Relaxed structures: PtN2

In PtN2, one Pt atom in 16 was replaced by Mn, Ni or Rh. All runs used one cell of 48 atoms, in which the atoms and the lattice relaxed.

PtN2 (Pa-3), relaxed in r2SCAN+rVV10:
{"group": "Pa-3", "cell": {"a": 4.808}, "sites": [["N", "8c", 0.0852, 0.0852, 0.0852], ["Pt", "4b", 0, 0, 0.5]]}

Mn substituting for Pt in PtN2 (Pa-3), 1 in 16, spin-polarized, relaxed in r2SCAN:
{"group": "R-3", "cell": {"a": 13.618, "c": 8.337}, "sites": [["Mn", "3a", 0, 0, 0], ["N", "6c", 0, 0, 0.415], ["N", "18f", 0, 0.5001, 0.4151], ["N", "18f", 0.0265, 0.1369, 0.1367], ["N", "18f", 0.0268, 0.6384, 0.1382], ["N", "18f", 0.0284, 0.2218, 0.4717], ["N", "18f", 0.0549, 0.8609, 0.194], ["Pt", "9e", 0, 0.5, 0], ["Pt", "18f", 0.0001, 0.7504, 0.0001], ["Pt", "18f", 0.0831, 0.1664, 0.6671]]}

Mn substituting for Pt in PtN2 (Pa-3), 1 in 16, spin-polarized, relaxed in PBEsol:
{"group": "R-3", "cell": {"a": 13.555, "c": 8.297}, "sites": [["Mn", "3a", 0, 0, 0], ["N", "6c", 0, 0, 0.4148], ["N", "18f", 0, 0.5001, 0.4149], ["N", "18f", 0.0263, 0.1364, 0.136], ["N", "18f", 0.0267, 0.6383, 0.1381], ["N", "18f", 0.0285, 0.2217, 0.4716], ["N", "18f", 0.0549, 0.8608, 0.1939], ["Pt", "9e", 0, 0.5, 0], ["Pt", "18f", 0.0001, 0.7504, 0.0001], ["Pt", "18f", 0.0831, 0.1664, 0.6672]]}

Mn substituting for Pt in PtN2 (Pa-3), 1 in 16, spin-polarized, relaxed in r2SCAN+rVV10:
{"group": "R-3", "cell": {"a": 13.584, "c": 8.316}, "sites": [["Mn", "3a", 0, 0, 0], ["N", "6c", 0, 0, 0.4147], ["N", "18f", 0, 0.5001, 0.4148], ["N", "18f", 0.0263, 0.1367, 0.1364], ["N", "18f", 0.0266, 0.6383, 0.1381], ["N", "18f", 0.0285, 0.2217, 0.4716], ["N", "18f", 0.0548, 0.8607, 0.1941], ["Pt", "9e", 0, 0.5, 0], ["Pt", "18f", 0.0001, 0.7504, 0.0001], ["Pt", "18f", 0.0831, 0.1664, 0.6671]]}

Ni substituting for Pt in PtN2 (Pa-3), 1 in 16, relaxed in r2SCAN:
{"group": "R-3", "cell": {"a": 13.594, "c": 8.325}, "sites": [["N", "6c", 0, 0, 0.4149], ["N", "18f", 0.0001, 0.5001, 0.4151], ["N", "18f", 0.0261, 0.1354, 0.1355], ["N", "18f", 0.0267, 0.6384, 0.1381], ["N", "18f", 0.0284, 0.2217, 0.4717], ["N", "18f", 0.0546, 0.8619, 0.1928], ["Ni", "3a", 0, 0, 0], ["Pt", "9e", 0, 0.5, 0], ["Pt", "18f", 0.0001, 0.7509, 0.0001], ["Pt", "18f", 0.0829, 0.166, 0.6676]]}

Ni substituting for Pt in PtN2 (Pa-3), 1 in 16, relaxed in PBEsol:
{"group": "R-3", "cell": {"a": 13.534, "c": 8.286}, "sites": [["N", "6c", 0, 0, 0.4147], ["N", "18f", 0.0001, 0.5001, 0.4148], ["N", "18f", 0.0259, 0.1354, 0.1354], ["N", "18f", 0.0266, 0.6383, 0.1381], ["N", "18f", 0.0285, 0.2217, 0.4716], ["N", "18f", 0.0545, 0.8618, 0.1928], ["Ni", "3a", 0, 0, 0], ["Pt", "9e", 0, 0.5, 0], ["Pt", "18f", 0.0001, 0.7509, 0.0001], ["Pt", "18f", 0.0829, 0.166, 0.6676]]}

Ni substituting for Pt in PtN2 (Pa-3), 1 in 16, relaxed in r2SCAN+rVV10:
{"group": "R-3", "cell": {"a": 13.559, "c": 8.303}, "sites": [["N", "6c", 0, 0, 0.4146], ["N", "18f", 0.0001, 0.5001, 0.4148], ["N", "18f", 0.0259, 0.1352, 0.1352], ["N", "18f", 0.0265, 0.6383, 0.138], ["N", "18f", 0.0286, 0.2216, 0.4716], ["N", "18f", 0.0545, 0.8617, 0.1929], ["Ni", "3a", 0, 0, 0], ["Pt", "9e", 0, 0.5, 0], ["Pt", "18f", 0.0001, 0.7509, 0.0001], ["Pt", "18f", 0.0829, 0.166, 0.6676]]}

Rh substituting for Pt in PtN2 (Pa-3), 1 in 16, relaxed in r2SCAN:
{"group": "R-3", "cell": {"a": 13.634, "c": 8.354}, "sites": [["N", "6c", 0, 0, 0.4156], ["N", "18f", 0.0001, 0.5001, 0.5842], ["N", "18f", 0.027, 0.1377, 0.1378], ["N", "18f", 0.0272, 0.6384, 0.1389], ["N", "18f", 0.0279, 0.222, 0.4716], ["N", "18f", 0.0557, 0.8612, 0.1944], ["Pt", "9e", 0, 0.5, 0], ["Pt", "18f", 0, 0.2496, 0.0004], ["Pt", "18f", 0.0831, 0.9166, 0.6672], ["Rh", "3a", 0, 0, 0]]}

Rh substituting for Pt in PtN2 (Pa-3), 1 in 16, relaxed in PBEsol:
{"group": "R-3", "cell": {"a": 13.57, "c": 8.315}, "sites": [["N", "6c", 0, 0, 0.4154], ["N", "18f", 0.0001, 0.5001, 0.5845], ["N", "18f", 0.0267, 0.1373, 0.1375], ["N", "18f", 0.027, 0.6383, 0.1388], ["N", "18f", 0.028, 0.2219, 0.4715], ["N", "18f", 0.0556, 0.861, 0.1945], ["Pt", "9e", 0, 0.5, 0], ["Pt", "18f", 0, 0.2496, 0.0003], ["Pt", "18f", 0.0831, 0.9166, 0.6672], ["Rh", "3a", 0, 0, 0]]}

Rh substituting for Pt in PtN2 (Pa-3), 1 in 16, relaxed in r2SCAN+rVV10:
{"group": "R-3", "cell": {"a": 13.599, "c": 8.332}, "sites": [["N", "6c", 0, 0, 0.4153], ["N", "18f", 0.0001, 0.5001, 0.5845], ["N", "18f", 0.0267, 0.1376, 0.1377], ["N", "18f", 0.0269, 0.6383, 0.1388], ["N", "18f", 0.028, 0.2219, 0.4715], ["N", "18f", 0.0556, 0.861, 0.1945], ["Pt", "9e", 0, 0.5, 0], ["Pt", "18f", 0, 0.2496, 0.0003], ["Pt", "18f", 0.0831, 0.9166, 0.6672], ["Rh", "3a", 0, 0, 0]]}
